Crystal record: Ca6CN2Te (P4/mmm)

Ca6CN2Te was built from Sr6CN2Se (P4/mmm; itself made from Sr3NSb by substitution) by replacing Se by Te, then replacing Sr by Ca.

We optimised the atoms and lattice with plane-wave PBEsol in VASP, keeping the symmetry. We then ran the hybrid HSE06@PBE (GPAW) on the result. For comparison we relaxed it with the machine-learned potential PET-MAD-S 1.6.

Computing times, on virtual CPUs of a shared server
Method | k-points | One run
PBEsol (VASP) | 7×7×3 | not given
HSE06@PBE (GPAW) | 4×4×2 | 11 min on 4 CPUs
PET-MAD-S 1.6 | n/a | under 1 s on 1 CPU
One run is the wall time to compute the 10-atom cell from scratch, at fixed geometry with those k-points, plus any analysis of its bands, orbitals and charges, which differs between methods.

A machine-learned potential finds that this structure, once disturbed, distorts and gains at least 77 meV per atom. Spin-orbit coupling is left out of the properties listed below, though the crystal holds Te. The formation energy's elemental references include diamond-cubic C.

The crystal is tetragonal (P4/mmm). Its primitive cell in extended XYZ format, in Å:
10
Lattice="4.6671 0 0 0 4.6671 0 0 0 9.3752" pbc="T T T"
C 0 0 0
N 2.334 2.334 2.347
N 2.334 2.334 7.029
Te 0 0 4.688
Ca 2.334 2.334 0
Ca 2.334 0 2.031
Ca 0 2.334 2.031
Ca 2.334 2.334 4.688
Ca 2.334 0 7.344
Ca 0 2.334 7.344

Property | PBEsol | HSE06@PBE | PET-MAD-S 1.6
Band gap (eV) | 0.28 | 1.07 | n/a
Formation energy (eV/atom) | −0.644 | n/a | −0.756
Volume per atom (Å³) | 20.42 | n/a | 20.84
Bulk modulus (GPa) | n/a | n/a | 62

The PBEsol gap is so narrow that the bands may be crossed or inverted.

At 0 K, PET-MAD-S 1.6 finds it unstable, with imaginary vibration at the zone centre (down to 119i cm⁻¹).